Computed properties of Cu2HgGeSSe3 (Cm)

The starting structure is a calculated one from the Open Quantum Materials Database.

Method
r2SCAN: meta-GGA DFT (our DFT code), gave the structure
HSE06: hybrid DFT (our DFT code), at the r2SCAN geometry
PBEsol: plane-wave DFT (our DFT code), relaxed for itself

Computing times, on virtual CPUs of a shared AMD EPYC server
Method | k-points | One run
r2SCAN (our DFT code) | 5×5×5 | 2 min on 1 CPU
r2SCAN (VASP) | 5×5×5 | not given
PBEsol (our DFT code) | 5×5×5 | 83 s on 1 CPU
r2SCAN-L (VASP) | 5×5×5 | not given
r2SCAN+D3(BJ)-ATM+SOC (our DFT code) | 5×5×5 | 3.6 min on 2 CPUs
HSE06 (our DFT code) | 3×3×3 | 2.1 min on 1 CPU
HSE12s (our DFT code) | 3×3×3 | 2.6 min on 1 CPU
One run is the wall time to compute the 8-atom cell from scratch, at fixed geometry with those k-points, plus any analysis of its bands, orbitals and charges, which differs between methods. Semilocal runs correct the energies, forces and stresses of HSE06 (our DFT code) and HSE12s (our DFT code) for a coarse k-mesh, and a single run's time leaves them out.

Spin-orbit coupling is left out of the properties listed below, though the crystal holds Hg. The formation energy's elemental references include the S8 molecule. The HSE06 k-mesh is coarse, which can put its gap about 0.1 eV off.

Properties
Property | Method and value
Band gap (eV) | r2SCAN gives 0.04, HSE06 gives 0.63, PBEsol gives 0.00
Formation energy (eV/atom) | r2SCAN gives −0.321, PBEsol gives −0.258
Volume per atom (Å³) | r2SCAN gives 22.34, PBEsol gives 21.88
Bulk modulus (GPa) | PBEsol gives 69
Harmonic-mean electron mass (m_e) | HSE06 gives 0.081
Harmonic-mean hole mass (m_e) | HSE06 gives 0.23

The r2SCAN gap is so narrow that the bands may be crossed or inverted.

Stability
At 0 K, PBEsol finds no imaginary vibration at the zone centre.

Structure
The crystal is monoclinic (Cm). Its primitive cell in extended XYZ format, in Å:
8
Lattice="4.0395 -4.0525 -0.0017 4.0395 4.0525 -0.0017 -3.9925 0 5.4613" pbc="T T T"
S -0.15 0 1.218
Cu 4.028 -2.144 0.004
Cu 4.028 2.144 0.004
Ge 6.146 0 2.629
Se 4.263 0 1.132
Se 2.066 -2.196 4.151
Se 2.066 2.196 4.151
Hg 2.049 0 2.644

Cu has 1 S at 2.26 and 3 Se at 2.42 to 2.43 Å; Hg has 1 S at 2.62 and 3 Se at 2.66 to 2.68 Å; Ge has 1 S at 2.28 and 3 Se at 2.40 to 2.41 Å.